Relaxed structures: Fe2Co5Ni

One point defect at a time was put into Fe2Co5Ni: Ni-on-Co antisite (next to 8 Co and 4 Fe); Ni vacancy. The perfect cell has 32 atoms. Its lattice was held, and the atoms relaxed.

Fe2Co5Ni (I4/mmm), spin-polarized, relaxed in r2SCAN (VASP):
{"group": "I4/mmm", "cell": {"a": 4.981, "c": 7.087}, "sites": [["Co", "2a", 0, 0, 0], ["Co", "8f", 0.25, 0.25, 0.25], ["Fe", "4c", 0, 0.5, 0], ["Ni", "2b", 0, 0, 0.5]]}

A neutral Ni-on-Co antisite (next to 8 Co and 4 Fe) in Fe2Co5Ni (I4/mmm), 32-atom cell, spin-polarized, relaxed in r2SCAN (VASP):
{"group": "I4/mmm", "cell": {"a": 7.044, "c": 14.175}, "sites": [["Co", "2b", 0, 0, 0.5], ["Co", "4d", 0, 0.5, 0.25], ["Co", "16n", 0, 0.2497, 0.1253], ["Co", "16n", 0, 0.2502, 0.3751], ["Fe", "8f", 0.25, 0.25, 0.25], ["Fe", "8h", 0.2488, 0.2488, 0], ["Ni", "2a", 0, 0, 0], ["Ni", "4c", 0, 0.5, 0], ["Ni", "4e", 0, 0, 0.2505]]}

A neutral Ni-on-Co antisite (next to 8 Co and 4 Fe) in Fe2Co5Ni (I4/mmm), 32-atom cell, spin-polarized, relaxed in PBEsol (VASP):
{"group": "I4/mmm", "cell": {"a": 6.974, "c": 13.939}, "sites": [["Co", "2b", 0, 0, 0.5], ["Co", "4d", 0, 0.5, 0.25], ["Co", "16n", 0, 0.2497, 0.1252], ["Co", "16n", 0, 0.2503, 0.3751], ["Fe", "8f", 0.25, 0.25, 0.25], ["Fe", "8h", 0.2498, 0.2498, 0.5], ["Ni", "2a", 0, 0, 0], ["Ni", "4c", 0, 0.5, 0], ["Ni", "4e", 0, 0, 0.2506]]}

A neutral Ni vacancy in Fe2Co5Ni (I4/mmm), 32-atom cell, spin-polarized, relaxed in r2SCAN (VASP):
{"group": "I4/mmm", "cell": {"a": 7.044, "c": 14.175}, "sites": [["Co", "4c", 0, 0.5, 0], ["Co", "4e", 0, 0, 0.2481], ["Co", "16n", 0, 0.2471, 0.3752], ["Co", "16n", 0, 0.2504, 0.124], ["Fe", "8f", 0.25, 0.25, 0.25], ["Fe", "8h", 0.245, 0.245, 0.5], ["Ni", "2a", 0, 0, 0], ["Ni", "4d", 0, 0.5, 0.25]]}

A neutral Ni vacancy in Fe2Co5Ni (I4/mmm), 32-atom cell, spin-polarized, relaxed in PBEsol (VASP):
{"group": "I4/mmm", "cell": {"a": 6.974, "c": 13.939}, "sites": [["Co", "4c", 0, 0.5, 0], ["Co", "4e", 0, 0, 0.2494], ["Co", "16n", 0, 0.2471, 0.3755], ["Co", "16n", 0, 0.2502, 0.1244], ["Fe", "8f", 0.25, 0.25, 0.25], ["Fe", "8h", 0.2466, 0.2466, 0.5], ["Ni", "2a", 0, 0, 0], ["Ni", "4d", 0, 0.5, 0.25]]}
